Relaxed structures: Cd3Mg2Te5

Biaxial strain was applied to Cd3Mg2Te5 in the (0001) plane. Positive strain is tensile. Indices refer to the conventional cell of the ordered crystal (R3m). On the cubic axes of the simpler crystal in which Mg and Cd aren't told apart, (0001) is of the type {111}. The atoms and the rest of the lattice relaxed, so that the only stress is the imposed one.

Cd3Mg2Te5 (R3m), +0.8% biaxial strain in the (0001) plane, relaxed in r2SCAN (VASP):
{"group": "R3m", "cell": {"a": 4.649, "c": 56.041}, "sites": [["Cd", "3a", 0, 0, 0.4007], ["Cd", "3a", 0, 0, 0.5991], ["Cd", "3a", 0, 0, 0.9998], ["Mg", "3a", 0, 0, 0.199], ["Mg", "3a", 0, 0, 0.8002], ["Te", "3a", 0, 0, 0.0506], ["Te", "3a", 0, 0, 0.2489], ["Te", "3a", 0, 0, 0.4515], ["Te", "3a", 0, 0, 0.6498], ["Te", "3a", 0, 0, 0.8502]]}

Cd3Mg2Te5 (R3m), +0.8% biaxial strain in the (0001) plane, relaxed in PBEsol (VASP):
{"group": "R3m", "cell": {"a": 4.617, "c": 55.585}, "sites": [["Cd", "3a", 0, 0, 0.0002], ["Cd", "3a", 0, 0, 0.4006], ["Cd", "3a", 0, 0, 0.5996], ["Mg", "3a", 0, 0, 0.2], ["Mg", "3a", 0, 0, 0.8007], ["Te", "3a", 0, 0, 0.1498], ["Te", "3a", 0, 0, 0.35], ["Te", "3a", 0, 0, 0.5489], ["Te", "3a", 0, 0, 0.7506], ["Te", "3a", 0, 0, 0.9496]]}

Cd3Mg2Te5 (R3m), +1.6% biaxial strain in the (0001) plane, relaxed in r2SCAN (VASP):
{"group": "R3m", "cell": {"a": 4.686, "c": 55.687}, "sites": [["Cd", "3a", 0, 0, 0.4005], ["Cd", "3a", 0, 0, 0.5989], ["Cd", "3a", 0, 0, 0.9996], ["Mg", "3a", 0, 0, 0.1989], ["Mg", "3a", 0, 0, 0.8], ["Te", "3a", 0, 0, 0.0507], ["Te", "3a", 0, 0, 0.2491], ["Te", "3a", 0, 0, 0.4517], ["Te", "3a", 0, 0, 0.65], ["Te", "3a", 0, 0, 0.8504]]}

Cd3Mg2Te5 (R3m), +1.6% biaxial strain in the (0001) plane, relaxed in PBEsol (VASP):
{"group": "R3m", "cell": {"a": 4.653, "c": 55.213}, "sites": [["Cd", "3a", 0, 0, 0.0004], ["Cd", "3a", 0, 0, 0.4008], ["Cd", "3a", 0, 0, 0.5998], ["Mg", "3a", 0, 0, 0.2002], ["Mg", "3a", 0, 0, 0.8009], ["Te", "3a", 0, 0, 0.1496], ["Te", "3a", 0, 0, 0.3498], ["Te", "3a", 0, 0, 0.5487], ["Te", "3a", 0, 0, 0.7504], ["Te", "3a", 0, 0, 0.9494]]}

Cd3Mg2Te5 (R3m), +2.4% biaxial strain in the (0001) plane, relaxed in r2SCAN (VASP):
{"group": "R3m", "cell": {"a": 4.723, "c": 55.34}, "sites": [["Cd", "3a", 0, 0, 0.0006], ["Cd", "3a", 0, 0, 0.4012], ["Cd", "3a", 0, 0, 0.5997], ["Mg", "3a", 0, 0, 0.2001], ["Mg", "3a", 0, 0, 0.8013], ["Te", "3a", 0, 0, 0.1494], ["Te", "3a", 0, 0, 0.3498], ["Te", "3a", 0, 0, 0.5481], ["Te", "3a", 0, 0, 0.7507], ["Te", "3a", 0, 0, 0.9491]]}

Cd3Mg2Te5 (R3m), +2.4% biaxial strain in the (0001) plane, relaxed in PBEsol (VASP):
{"group": "R3m", "cell": {"a": 4.69, "c": 54.846}, "sites": [["Cd", "3a", 0, 0, 0.0006], ["Cd", "3a", 0, 0, 0.4011], ["Cd", "3a", 0, 0, 0.6], ["Mg", "3a", 0, 0, 0.2003], ["Mg", "3a", 0, 0, 0.8011], ["Te", "3a", 0, 0, 0.1494], ["Te", "3a", 0, 0, 0.3497], ["Te", "3a", 0, 0, 0.5485], ["Te", "3a", 0, 0, 0.7502], ["Te", "3a", 0, 0, 0.9492]]}

Cd3Mg2Te5 (R3m), +2.4% biaxial strain in the (0001) plane, other dimensions held, relaxed in r2SCAN (VASP):
{"group": "R3m", "cell": {"a": 4.723, "c": 56.399}, "sites": [["Cd", "3a", 0, 0, 0.0003], ["Cd", "3a", 0, 0, 0.4009], ["Cd", "3a", 0, 0, 0.5995], ["Mg", "3a", 0, 0, 0.1999], ["Mg", "3a", 0, 0, 0.8009], ["Te", "3a", 0, 0, 0.1497], ["Te", "3a", 0, 0, 0.3501], ["Te", "3a", 0, 0, 0.5485], ["Te", "3a", 0, 0, 0.7509], ["Te", "3a", 0, 0, 0.9494]]}

Cd3Mg2Te5 (R3m), +2.4% biaxial strain in the (0001) plane, other dimensions held, relaxed in PBEsol (VASP):
{"group": "R3m", "cell": {"a": 4.69, "c": 55.969}, "sites": [["Cd", "3a", 0, 0, 0.0003], ["Cd", "3a", 0, 0, 0.4006], ["Cd", "3a", 0, 0, 0.5998], ["Mg", "3a", 0, 0, 0.2001], ["Mg", "3a", 0, 0, 0.8007], ["Te", "3a", 0, 0, 0.1497], ["Te", "3a", 0, 0, 0.3499], ["Te", "3a", 0, 0, 0.549], ["Te", "3a", 0, 0, 0.7503], ["Te", "3a", 0, 0, 0.9495]]}
